Relaxed structures: PbCaHf2O6

In PbCaHf2O6, every Hf atom was replaced by Ti, Zr or Sn. Each began in the structure of PbCaHf2O6, and the atoms and the lattice relaxed within its symmetry.

PbCaTi2O6 (I-42m), unstable to distortion according to a learned potential, relaxed in r2SCAN (VASP):
{"group": "I-42m", "cell": {"a": 5.463, "c": 7.881}, "sites": [["Ca", "2a", 0, 0, 0], ["O", "4c", 0, 0.5, 0], ["O", "8i", 0.206, 0.206, 0.7605], ["Pb", "2b", 0, 0, 0.5], ["Ti", "4d", 0, 0.5, 0.25]]}

PbCaZr2O6 (I-42m), unstable to distortion according to a learned potential, relaxed in PBE (VASP):
{"group": "I-42m", "cell": {"a": 5.755, "c": 8.39}, "sites": [["Ca", "2a", 0, 0, 0], ["O", "4c", 0, 0.5, 0], ["O", "8i", 0.1835, 0.1835, 0.7666], ["Pb", "2b", 0, 0, 0.5], ["Zr", "4d", 0, 0.5, 0.25]]}

PbCaSn2O6 (I-42m), unstable to distortion according to a learned potential, relaxed in r2SCAN (VASP):
{"group": "I-42m", "cell": {"a": 5.631, "c": 8.234}, "sites": [["Ca", "2a", 0, 0, 0], ["O", "4c", 0, 0.5, 0], ["O", "8i", 0.1869, 0.1869, 0.7632], ["Pb", "2b", 0, 0, 0.5], ["Sn", "4d", 0, 0.5, 0.25]]}

PbCaTi2O6 (I-42m), held on the lattice of PbCaHf2O6, relaxed in r2SCAN (VASP):
{"group": "I-42m", "cell": {"a": 5.673, "c": 8.259}, "sites": [["Ca", "2a", 0, 0, 0], ["O", "4c", 0, 0.5, 0], ["O", "8i", 0.2149, 0.2149, 0.7572], ["Pb", "2b", 0, 0, 0.5], ["Ti", "4d", 0, 0.5, 0.25]]}

PbCaTi2O6 (I-42m), held on the lattice of PbCaHf2O6, relaxed in PBE (VASP):
{"group": "I-42m", "cell": {"a": 5.72, "c": 8.315}, "sites": [["Ca", "2a", 0, 0, 0], ["O", "4c", 0, 0.5, 0], ["O", "8i", 0.2139, 0.2139, 0.7579], ["Pb", "2b", 0, 0, 0.5], ["Ti", "4d", 0, 0.5, 0.25]]}
